Magnetic moments of Ca2NiMoO6 (Fm-3m)

The starting structure is that of Sr2NiMoO6 (Fm-3m), with Sr replaced by Ca.

VASP relaxed the atoms and the lattice in PBE+U, with PBE PAW potentials (O, Ca_pv, Ni_pv, Mo_pv), a 520 eV cutoff, Gaussian smearing of 0.05 eV, U = 6.2 eV on Ni d, U = 4.38 eV on Mo d and 5×5×5 k-points along the computed cell's own vectors. r2SCAN was run once at that geometry, with no U, from the same starting spins. The spins are collinear and spin–orbit coupling is left out, so no moment has an orbital part. An atom's moment is the part within a sphere round it, so the atoms' moments needn't add up to the cell's. In a test, such moments on V to Ni lay typically 0.2 to 0.4 μB from measured ordered moments. In a test, a search of spin orders like the one below ended with antiparallel spins for three in four known antiferromagnets, and with parallel ones for seven in eight ferromagnets.

Computing times, on virtual CPUs of a shared Intel Xeon server
Method | k-points | Work | Runs | Total CPU time
PBE+U (VASP) | 5×5×5 | 1 cell of 20 atoms, relaxed | 8 | 90 min
r2SCAN (VASP) | 5×5×5 | 1 cell of 20 atoms, fixed geometry | 1 | 44 min
A total includes any relaxation, mostly from another method's geometry, and further runs for band edges, spin states, other properties or references, whose cells and meshes can differ.

A machine-learned potential finds that the relaxed structure, once disturbed, distorts and gains about 98 meV per atom or more. The PBE+U formation energy is against the pure elements, each relaxed by the same method but with no U on Ni or Mo. It includes the fitted corrections of Wang et al. (2021) that the Materials Project uses: −0.687 eV for each O, −2.541 eV for each Ni and −3.202 eV for each Mo. In a test on known compounds, such values lay typically 0.05 eV per atom from measured enthalpies, and over 0.18 in one case of ten. It doesn't show whether the crystal is stable against other compounds.

Property | Method and value
Net spin moment of the 20-atom cell | PBE+U gives 0.00 μB, r2SCAN gives 0.00 μB
Formation energy | PBE+U gives −2.438 eV/atom
Volume | PBE+U gives 11.97 Å³ per atom

In PBE+U the state given has antiparallel spins that cancel, and a gap at the computed k-points. Its spins started with sizes of 3 μB on Ni. The cell was doubled to hold this order. The crystal was first relaxed from a start with parallel spins, and two other patterns of signs were then tried at that geometry. The lower lay 15 meV per atom of Ni below the first state, so it was relaxed in its turn and is the one given. The first had parallel spins, with a net moment of 4.00 μB for this cell. An order that wasn't tried may lie lower. The relaxation kept the symmetry of the atoms and their starting spins. Any distortions of under 0.02 Å were then averaged out.

The crystal is cubic (Fm-3m). Its 20-atom cell in JSON:
{"lattice_angstrom": [[-3.9113, 0.0, -3.9113], [0.0, -3.9113, -3.9113], [-3.9113, -3.9113, 7.8226]], "species": ["O", "O", "O", "O", "O", "O", "O", "O", "O", "O", "O", "O", "Ca", "Ca", "Ca", "Ca", "Ni", "Ni", "Mo", "Mo"], "fractional": [[0.1282, 0.6154, 0.8718], [0.1282, 0.1282, 0.8718], [0.3718, 0.3718, 0.6282], [0.8846, 0.3718, 0.6282], [0.3718, 0.8846, 0.6282], [0.6154, 0.1282, 0.8718], [0.6282, 0.1154, 0.3718], [0.6282, 0.6282, 0.3718], [0.8718, 0.8718, 0.1282], [0.3846, 0.8718, 0.1282], [0.8718, 0.3846, 0.1282], [0.1154, 0.6282, 0.3718], [0.625, 0.625, 0.875], [0.875, 0.875, 0.625], [0.125, 0.125, 0.375], [0.375, 0.375, 0.125], [0.0, 0.0, 0.0], [0.5, 0.5, 0.5], [0.25, 0.25, 0.75], [0.75, 0.75, 0.25]]}

Spin moments in μB, in the same order of atoms:
PBE+U: 0.02 0.02 −0.02 −0.02 −0.02 0.02 −0.02 −0.02 0.02 0.02 0.02 −0.02 0.00 0.00 0.00 0.00 1.78 −1.78 0.00 0.00
r2SCAN: 0.04 0.04 −0.04 −0.04 −0.04 0.04 −0.04 −0.04 0.04 0.04 0.04 −0.04 0.00 0.00 0.00 0.00 1.66 −1.66 0.00 0.00